Relaxed structures: Zr3NbGa2C2

Films of Zr3NbGa2C2 with (11-20) faces were cut to different thicknesses. Each has the bulk's composition, and bare surfaces. The in-plane lattice was held at the bulk's, and all atoms relaxed.

The (11-20) surface of Zr3NbGa2C2 (P3m1), 4.9 Å film, relaxed in r2SCAN:
24
Lattice="13.9856 0 0 0 5.6805 0 0 0 16.248" pbc="T T F"
Zr 6.993 0.859 6.519
Zr 4.65 2.939 6.504
Zr 13.818 2.898 6.461
C 5.822 4.737 6.609
C 12.691 4.764 6.636
Nb 11.618 0.84 6.713
Ga 2.268 1.383 6.768
Ga 9.399 2.41 6.786
C 5.805 1.895 8.124
C 12.79 1.95 8.124
Ga 2.265 3.703 8.124
Zr 7.162 3.799 8.124
Nb 11.499 3.845 8.124
Zr 0.144 5.675 8.124
Zr 4.472 5.666 8.124
Ga 9.331 5.655 8.124
Nb 11.618 0.84 9.535
Ga 2.268 1.383 9.48
Ga 9.399 2.41 9.462
C 5.822 4.737 9.639
C 12.691 4.764 9.612
Zr 6.993 0.859 9.729
Zr 4.65 2.939 9.744
Zr 13.818 2.898 9.787

The (11-20) surface of Zr3NbGa2C2 (P3m1), 4.9 Å film, relaxed in PBEsol:
24
Lattice="13.9313 0 0 0 5.6257 0 0 0 16.248" pbc="T T F"
Zr 6.97 0.865 6.542
Zr 4.621 2.902 6.532
Zr 13.787 2.871 6.488
C 5.801 4.69 6.615
C 12.649 4.715 6.639
Nb 11.553 0.826 6.741
Ga 2.267 1.34 6.777
Ga 9.361 2.429 6.787
Zr 0.121 0.001 8.124
C 5.784 1.875 8.124
C 12.74 1.925 8.124
Ga 2.247 3.695 8.124
Zr 7.12 3.759 8.124
Nb 11.47 3.786 8.124
Zr 4.467 5.61 8.124
Ga 9.29 5.583 8.124
Nb 11.553 0.826 9.507
Ga 2.267 1.34 9.471
Ga 9.361 2.429 9.461
C 5.801 4.69 9.633
C 12.649 4.715 9.609
Zr 6.97 0.865 9.706
Zr 4.621 2.902 9.716
Zr 13.787 2.871 9.76

The (11-20) surface of Zr3NbGa2C2 (P3m1), 6.5 Å film, relaxed in r2SCAN:
32
Lattice="13.9856 0 0 0 5.6805 0 0 0 17.8721" pbc="T T F"
Zr 13.831 2.915 6.449
Zr 7.017 0.819 6.464
Zr 4.643 2.956 6.457
Nb 11.611 0.803 6.65
C 5.82 4.738 6.599
C 12.674 4.743 6.663
Ga 2.265 1.506 7.244
Ga 9.39 2.306 7.284
Ga 2.272 3.954 7.839
Ga 9.363 5.508 7.876
C 5.82 1.889 8.012
C 12.726 1.917 8.08
Zr 4.511 5.673 8.148
Zr 0.077 0 8.175
Zr 7.121 3.799 8.153
Nb 11.521 3.812 8.205
Zr 7.121 0.958 9.719
Nb 11.521 0.972 9.667
Zr 0.077 2.84 9.697
Zr 4.511 2.833 9.724
C 12.726 4.757 9.792
C 5.82 4.73 9.86
Ga 2.272 1.113 10.034
Ga 9.363 2.668 9.996
Ga 2.265 4.346 10.628
Ga 9.39 5.146 10.588
C 12.674 1.903 11.209
Nb 11.611 3.643 11.222
C 5.82 1.898 11.273
Zr 4.643 0.115 11.415
Zr 13.831 0.075 11.423
Zr 7.017 3.659 11.408

The (11-20) surface of Zr3NbGa2C2 (P3m1), 6.5 Å film, relaxed in PBEsol:
32
Lattice="13.9313 0 0 0 5.6257 0 0 0 17.8721" pbc="T T F"
Zr 6.986 0.825 6.493
Zr 4.625 2.913 6.481
Zr 13.782 2.883 6.47
C 5.793 4.693 6.607
Nb 11.562 0.799 6.674
C 12.631 4.697 6.673
Ga 2.259 1.475 7.259
Ga 9.351 2.306 7.286
Ga 2.264 3.925 7.841
Ga 9.323 5.442 7.871
C 5.795 1.871 8.032
C 12.682 1.901 8.091
Zr 0.067 0.008 8.183
Zr 7.08 3.761 8.161
Nb 11.49 3.762 8.214
Zr 4.503 5.619 8.158
Zr 7.08 0.948 9.711
Nb 11.49 0.95 9.658
Zr 0.067 2.821 9.689
Zr 4.503 2.806 9.714
C 5.795 4.684 9.84
C 12.682 4.714 9.781
Ga 2.264 1.113 10.031
Ga 9.323 2.629 10.001
Ga 2.259 4.288 10.613
Ga 9.351 5.119 10.586
C 12.631 1.884 11.2
Nb 11.562 3.612 11.198
C 5.793 1.88 11.265
Zr 4.625 0.1 11.391
Zr 13.782 0.07 11.402
Zr 6.986 3.638 11.379

The (11-20) surface of Zr3NbGa2C2 (P3m1), 8.1 Å film, relaxed in r2SCAN:
40
Lattice="13.9856 0 0 0 5.6805 0 0 0 19.4961" pbc="T T F"
Zr 4.645 2.95 6.417
Zr 7.058 0.838 6.489
Zr 13.826 2.89 6.462
C 5.828 4.744 6.548
C 12.637 4.733 6.635
Nb 11.562 0.815 6.714
Ga 2.272 1.529 7.213
Ga 9.363 2.324 7.201
Ga 2.285 3.969 7.769
C 5.8 1.897 8.025
Zr 0.062 0.001 8.067
Zr 4.532 0 8.063
C 12.741 1.907 8.126
Zr 7.09 3.792 8.09
Ga 9.377 5.55 8.105
Nb 11.543 3.792 8.153
Ga 2.289 0.58 9.748
Zr 7.099 0.977 9.748
Nb 11.562 0.96 9.748
Zr 0.101 2.8 9.748
Zr 4.477 2.816 9.748
Ga 9.351 3.092 9.748
C 5.784 4.731 9.748
C 12.759 4.727 9.748
Nb 11.543 3.792 11.343
Zr 0.062 0.001 11.429
Zr 4.532 0 11.433
C 12.741 1.907 11.37
Zr 7.09 3.792 11.406
Ga 9.377 5.55 11.391
C 5.8 1.897 11.471
Ga 2.285 3.969 11.728
Ga 2.272 1.529 12.283
Ga 9.363 2.324 12.295
Nb 11.562 0.815 12.782
C 5.828 4.744 12.948
C 12.637 4.733 12.861
Zr 7.058 0.838 13.007
Zr 13.826 2.89 13.034
Zr 4.645 2.95 13.079

The (11-20) surface of Zr3NbGa2C2 (P3m1), 8.1 Å film, relaxed in PBEsol:
40
Lattice="13.9313 0 0 0 5.6257 0 0 0 19.4961" pbc="T T F"
Zr 7.031 0.846 6.533
Zr 4.626 2.907 6.458
Zr 13.771 2.861 6.492
C 5.807 4.695 6.57
Nb 11.513 0.816 6.745
C 12.586 4.686 6.655
Ga 9.33 2.363 7.149
Ga 2.266 1.49 7.219
Ga 2.272 3.93 7.802
Zr 0.049 0.004 8.084
C 5.779 1.879 8.052
C 12.696 1.893 8.143
Zr 7.061 3.757 8.106
Ga 9.34 5.512 8.126
Zr 4.518 5.621 8.074
Nb 11.503 3.745 8.175
Ga 2.282 0.575 9.748
Nb 11.529 0.941 9.748
Zr 7.054 0.96 9.748
Zr 0.104 2.778 9.748
Zr 4.466 2.789 9.748
Ga 9.315 2.974 9.748
C 5.763 4.683 9.748
C 12.714 4.682 9.748
Nb 11.503 3.745 11.321
Zr 0.049 0.004 11.412
C 5.779 1.879 11.444
C 12.696 1.893 11.353
Zr 7.061 3.757 11.39
Ga 9.34 5.512 11.37
Zr 4.518 5.621 11.422
Ga 2.272 3.93 11.694
Ga 2.266 1.49 12.277
Ga 9.33 2.363 12.347
Nb 11.513 0.816 12.751
C 12.586 4.686 12.841
C 5.807 4.695 12.926
Zr 7.031 0.846 12.963
Zr 4.626 2.907 13.038
Zr 13.771 2.861 13.004
